Orthorhombic Ca2Cd2SiGe from first principles

Ca2Cd2SiGe was modelled from CaMgGe (P4/nmm) by replacing Mg by Cd, then replacing 50% of the Ge by Si in an ordered pattern.

Method
r2SCAN: meta-GGA DFT, gave the structure
HSE06: hybrid DFT, relaxed for itself
PBEsol: plane-wave DFT, relaxed for itself
HISS+SOC: hybrid DFT, relaxed for itself

Computing times, on virtual CPUs of a shared Intel Xeon server
Method | k-points | One run
r2SCAN | 5×5×5 | 2.1 min on 1 CPU
PBEsol | 5×5×5 | 86 s on 1 CPU
r2SCAN+D3(BJ)-ATM | 5×5×5 | 1.9 min on 1 CPU
HSE06 | 5×5×5 | 90 s on 8 CPUs
HISS+SOC | 5×5×5 | 6.9 min on 16 CPUs
One run is the wall time to compute the 12-atom cell from scratch, at fixed geometry with those k-points, plus any analysis of its bands, orbitals and charges, which differs between methods.

HSE06 tends to make a metal's bands too wide and its moments too large, so a GGA is often nearer to measurement. HISS+SOC tends to make a metal's bands too wide and its moments too large, so a GGA is often nearer to measurement. HISS is a doubly range-separated hybrid on PBE, with exact exchange only at middle range. The density of states is a broadened average over interpolated bands, and can be 20% or more from the value at the Fermi level itself.

Structure
The crystal is orthorhombic, Imma (No. 74), with a = 6.203 Å, b = 6.204 Å, c = 14.627 Å. Its sites are Cd 8g (1/4, 0.001, 1/4); Ca 4e (0, 1/4, 0.5814), 4e (0, 1/4, 0.0827); Si 4e (0, 1/4, 0.3696); Ge 4e (0, 3/4, 0.1257).

Properties
Property | Method and value
Formation energy (eV/atom) | r2SCAN gives −0.444, HSE06 gives −0.396, PBEsol gives −0.422
Volume per atom (Å³) | r2SCAN gives 23.45, HSE06 gives 23.72, PBEsol gives 22.74, HISS+SOC gives 23.60
Bulk modulus (GPa) | PBEsol gives 55
Density of states within 0.4 eV of E_F (states/eV per atom) | r2SCAN gives 0.18, HSE06 gives 0.14, PBEsol gives 0.26, HISS+SOC gives 0.11
Shear modulus (GPa) | PBEsol gives 34
Debye temperature from elasticity (K) | PBEsol gives 308

It has no band gap in r2SCAN. It has none in HSE06 or HISS+SOC either. With 7×7×7 k-points in place of 5×5×5, r2SCAN gives a density of states within 0.4 eV of E_F of 0.20 states/eV per atom.

Stability
At 0 K, r2SCAN finds no imaginary vibration at the zone centre.